BaKNiF6 (P312)

This crystal was built from BaAgNiF6 (C2) by replacing Ag by Cu, then replacing Cu by K.

How was it computed?
Structure relaxed by PBEsol in the program VASP. Relaxed separately: the machine-learned potential MACE-MPA-0.

Computing times, on virtual CPUs of a shared Intel Xeon server
Method | k-points | One run
PBEsol (VASP) | 7×7×6 | 3.8 min on 4 CPUs
HSE06 (VASP) | 4×4×3 | 15 min on 16 CPUs
MACE-MPA-0 | n/a | under 1 s on 1 CPU
One run is the wall time to compute the 9-atom cell from scratch, at fixed geometry with those k-points, plus any analysis of its bands, orbitals and charges, which differs between methods.

A machine-learned potential finds that this structure, once disturbed, distorts and gains at least 63 meV per atom. The density of states is a broadened average over interpolated bands, and can be 20% or more from the value at the Fermi level itself. The spins were started parallel, and another order may lie lower.

Where are the atoms?
{"space_group": "P312 (No. 149)", "abc_angstrom": [5.853, 5.853, 5.149], "angles": [90, 90, 120], "sites": [["F", "6l", 0.0631, 0.414, 0.2134], ["Ni", "1c", 0.3333, 0.6667, 0], ["K", "1a", 0, 0, 0], ["Ba", "1f", 0.6667, 0.3333, 0.5]]}

What is known of its stability?
At 0 K, MACE-MPA-0 finds it unstable, with imaginary vibration at the zone centre (down to 67i cm⁻¹).

What does the calculation predict?
Method | Formation energy (eV/atom) | Spin moment per atom (μB) | Volume per atom (Å³) | Density of states at E_F (states/eV per atom)
PBEsol | −2.609 | 0.11 | 16.98 | 0.56
MACE-MPA-0 | n/a | n/a | 18.67 | n/a

It has no band gap in PBEsol, and the states at the Fermi level are mainly Ni d and F p. PBEsol+DMFT in the program w2dynamics has no result, as its moments came out too far above those with which the cell was relaxed.